Relaxed structures: Ti2Si

Films of Ti2Si with (10-10) faces were cut to different thicknesses. Each has the bulk's composition, and bare surfaces. The in-plane lattice was held at the bulk's, and all atoms relaxed.

The (10-10) surface of Ti2Si (P-62m), 5.9 Å film, relaxed in r2SCAN:
9
Lattice="6.8599 0 0 0 3.4584 0 0 0 17.757" pbc="T T F"
Ti 1.957 0 6.703
Si 0.007 1.729 6.978
Ti 4.299 1.729 7.185
Si 3.553 0 8.879
Ti 6.197 0 8.879
Ti 1.734 1.729 8.879
Ti 4.299 1.729 10.572
Si 0.007 1.729 10.779
Ti 1.957 0 11.054

The (10-10) surface of Ti2Si (P-62m), 5.9 Å film, relaxed in PBEsol:
9
Lattice="6.8253 0 0 0 3.4201 0 0 0 17.757" pbc="T T F"
Ti 1.968 0 6.727
Si 0.006 1.71 6.983
Ti 4.285 1.71 7.194
Si 3.523 0 8.879
Ti 6.137 0 8.879
Ti 1.71 1.71 8.879
Ti 4.285 1.71 10.563
Si 0.006 1.71 10.774
Ti 1.968 0 11.03

The (10-10) surface of Ti2Si (P-62m), 11.8 Å film, relaxed in r2SCAN:
18
Lattice="6.8599 0 0 0 3.4584 0 0 0 23.6677" pbc="T T F"
Ti 1.917 0 6.707
Si 6.856 1.729 6.993
Ti 4.294 1.729 7.17
Si 3.502 0 8.788
Ti 6.198 0 8.87
Ti 1.699 1.729 8.902
Ti 4.325 1.729 10.401
Si 0.01 1.729 10.853
Ti 2.068 0 11.266
Ti 5.498 0 12.401
Si 3.44 1.729 12.814
Ti 0.895 1.729 13.267
Ti 2.768 0 14.798
Ti 5.129 1.729 14.766
Si 0.072 0 14.879
Ti 0.865 1.729 16.498
Si 3.426 1.729 16.674
Ti 5.347 0 16.961

The (10-10) surface of Ti2Si (P-62m), 11.8 Å film, relaxed in PBEsol:
18
Lattice="6.8253 0 0 0 3.4201 0 0 0 23.6677" pbc="T T F"
Ti 1.931 0 6.741
Si 6.824 1.71 7.012
Ti 4.279 1.71 7.197
Si 3.48 0 8.814
Ti 6.151 0 8.882
Ti 1.68 1.71 8.914
Ti 4.306 1.71 10.421
Si 0.007 1.71 10.853
Ti 2.056 0 11.267
Ti 5.469 0 12.401
Si 3.419 1.71 12.814
Ti 0.893 1.71 13.247
Ti 2.738 0 14.786
Ti 5.093 1.71 14.754
Si 0.068 0 14.854
Ti 0.867 1.71 16.471
Si 3.411 1.71 16.655
Ti 5.343 0 16.927

The (10-10) surface of Ti2Si (P-62m), 17.7 Å film, relaxed in r2SCAN:
27
Lattice="6.8599 0 0 0 3.4584 0 0 0 29.5783" pbc="T T F"
Ti 1.914 0 6.692
Si 6.851 1.729 6.977
Ti 4.29 1.729 7.157
Si 3.499 0 8.776
Ti 6.196 0 8.856
Ti 1.695 1.729 8.885
Ti 4.32 1.729 10.386
Si 0.007 1.729 10.839
Ti 2.068 0 11.246
Ti 5.483 0 12.391
Si 3.438 1.729 12.809
Ti 0.898 1.729 13.252
Si 0.004 0 14.789
Ti 2.769 0 14.789
Ti 5.089 1.729 14.789
Ti 0.898 1.729 16.326
Si 3.438 1.729 16.769
Ti 5.483 0 17.188
Ti 2.068 0 18.332
Si 0.007 1.729 18.739
Ti 4.32 1.729 19.192
Ti 6.196 0 20.723
Ti 1.695 1.729 20.694
Si 3.499 0 20.802
Ti 4.29 1.729 22.421
Si 6.851 1.729 22.601
Ti 1.914 0 22.887

The (10-10) surface of Ti2Si (P-62m), 17.7 Å film, relaxed in PBEsol:
27
Lattice="6.8253 0 0 0 3.4201 0 0 0 29.5783" pbc="T T F"
Ti 1.928 0 6.741
Si 6.82 1.71 7.012
Ti 4.276 1.71 7.2
Si 3.477 0 8.816
Ti 6.149 0 8.884
Ti 1.676 1.71 8.914
Ti 4.302 1.71 10.42
Si 0.005 1.71 10.857
Ti 2.057 0 11.262
Ti 5.455 0 12.406
Si 3.419 1.71 12.822
Ti 0.895 1.71 13.252
Si 0.004 0 14.789
Ti 2.751 0 14.789
Ti 5.056 1.71 14.789
Ti 0.895 1.71 16.326
Si 3.419 1.71 16.757
Ti 5.455 0 17.172
Ti 2.057 0 18.316
Si 0.005 1.71 18.721
Ti 4.302 1.71 19.158
Ti 6.149 0 20.695
Ti 1.676 1.71 20.665
Si 3.477 0 20.762
Ti 4.276 1.71 22.378
Si 6.82 1.71 22.566
Ti 1.928 0 22.838
